Relaxed structures: TaNbW6

The Nb and Ta atoms of TaNbW6 were arranged in different patterns on the sites that they share. All patterns used one cell of 24 atoms with 6 of these sites, and the atoms and the lattice relaxed.

TaNbW6 (Cmmm), relaxed in PBEsol (VASP) (doubtful: it relaxed to a cell whose proportions differ from the given one's by over 8%):
{"group": "Cmmm", "cell": {"a": 6.357, "b": 19.09, "c": 6.355}, "sites": [["Nb", "2a", 0, 0, 0], ["Nb", "4j", 0, 0.1667, 0.5], ["Ta", "2c", 0, 0.5, 0.5], ["Ta", "4i", 0, 0.3334, 0], ["W", "2b", 0, 0.5, 0], ["W", "2d", 0, 0, 0.5], ["W", "4i", 0, 0.167, 0], ["W", "4j", 0, 0.3337, 0.5], ["W", "8m", 0.25, 0.25, 0.2506], ["W", "16r", 0.2494, 0.0833, 0.2499]]}

TaNbW6 (Amm2), relaxed in PBEsol (VASP) (doubtful: it relaxed to a cell whose proportions differ from the given one's by over 8%):
{"group": "Amm2", "cell": {"a": 6.355, "b": 6.357, "c": 19.091}, "sites": [["Nb", "2a", 0, 0, 0], ["Nb", "2b", 0.5, 0, 0.4999], ["Nb", "2b", 0.5, 0, 0.8334], ["Ta", "2a", 0, 0, 0.3334], ["Ta", "2a", 0, 0, 0.6666], ["Ta", "2b", 0.5, 0, 0.1666], ["W", "2a", 0, 0, 0.1669], ["W", "2a", 0, 0, 0.4999], ["W", "2a", 0, 0, 0.8332], ["W", "2b", 0.5, 0, 0.0002], ["W", "2b", 0.5, 0, 0.3332], ["W", "2b", 0.5, 0, 0.6666], ["W", "8f", 0.2499, 0.25, 0.0832], ["W", "8f", 0.2503, 0.2497, 0.9168], ["W", "8f", 0.2503, 0.2497, 0.7501]]}
